Relaxed structures: Rb2CaThSe4

One point defect at a time was put into Rb2CaThSe4: Rb vacancy (site 1 of 2); Th vacancy. The perfect cell has 32 atoms. Its lattice was held, and the atoms relaxed.

A neutral Rb vacancy (site 1 of 2) in Rb2CaThSe4 (P2/m), 32-atom cell, relaxed in r2SCAN:
{"group": "C2/m", "cell": {"a": 14.99, "b": 17.544, "c": 9.371, "beta": 122.08}, "sites": [["Ca", "8j", 0.2494, 0.3749, 0.4975], ["Rb", "2b", 0, 0.5, 0], ["Rb", "4g", 0, 0.2436, 0], ["Rb", "8j", 0.2425, 0.1218, 0.0012], ["Se", "4i", 0.2252, 0.5, 0.6884], ["Se", "4i", 0.229, 0, 0.7003], ["Se", "8j", 0.0108, 0.3747, 0.2969], ["Se", "8j", 0.0159, 0.1253, 0.3061], ["Se", "8j", 0.2287, 0.2501, 0.6988], ["Th", "2c", 0, 0, 0.5], ["Th", "2d", 0, 0.5, 0.5], ["Th", "4h", 0, 0.2493, 0.5]]}

A neutral Rb vacancy (site 1 of 2) in Rb2CaThSe4 (P2/m), 32-atom cell, relaxed in PBEsol:
{"group": "C2/m", "cell": {"a": 14.802, "b": 17.351, "c": 9.248, "beta": 122.01}, "sites": [["Ca", "8j", 0.2492, 0.3749, 0.4972], ["Rb", "2b", 0, 0.5, 0], ["Rb", "4g", 0, 0.2439, 0], ["Rb", "8j", 0.2426, 0.1219, 0.0011], ["Se", "4i", 0.226, 0.5, 0.6895], ["Se", "4i", 0.2296, 0, 0.7012], ["Se", "8j", 0.0107, 0.3747, 0.2964], ["Se", "8j", 0.016, 0.1253, 0.3054], ["Se", "8j", 0.2292, 0.25, 0.6999], ["Th", "2c", 0, 0, 0.5], ["Th", "2d", 0, 0.5, 0.5], ["Th", "4h", 0, 0.2494, 0.5]]}

A neutral Th vacancy in Rb2CaThSe4 (P2/m), 32-atom cell, spin-polarized, relaxed in r2SCAN:
{"group": "C2/m", "cell": {"a": 14.99, "b": 17.544, "c": 9.371, "beta": 122.08}, "sites": [["Ca", "8j", 0.249, 0.1274, 0.4936], ["Rb", "2a", 0, 0, 0], ["Rb", "2b", 0, 0.5, 0], ["Rb", "4g", 0, 0.2521, 0], ["Rb", "8j", 0.247, 0.1237, 0.9953], ["Se", "4i", 0.2275, 0.5, 0.7006], ["Se", "4i", 0.2412, 0, 0.6962], ["Se", "8j", 0.0136, 0.3758, 0.2993], ["Se", "8j", 0.017, 0.1291, 0.3026], ["Se", "8j", 0.2294, 0.25, 0.7023], ["Th", "2d", 0, 0.5, 0.5], ["Th", "4h", 0, 0.2481, 0.5]]}

A neutral Th vacancy in Rb2CaThSe4 (P2/m), 32-atom cell, spin-polarized, relaxed in PBEsol:
{"group": "C2/m", "cell": {"a": 14.802, "b": 17.351, "c": 9.248, "beta": 122.01}, "sites": [["Ca", "8j", 0.2497, 0.3727, 0.5057], ["Rb", "2a", 0, 0, 0], ["Rb", "2b", 0, 0.5, 0], ["Rb", "4g", 0, 0.2513, 0], ["Rb", "8j", 0.2452, 0.1225, 0.9914], ["Se", "4i", 0.2279, 0.5, 0.7024], ["Se", "4i", 0.2371, 0, 0.6875], ["Se", "8j", 0.0123, 0.3751, 0.2988], ["Se", "8j", 0.0197, 0.1282, 0.3034], ["Se", "8j", 0.2299, 0.2498, 0.7041], ["Th", "2d", 0, 0.5, 0.5], ["Th", "4h", 0, 0.2463, 0.5]]}
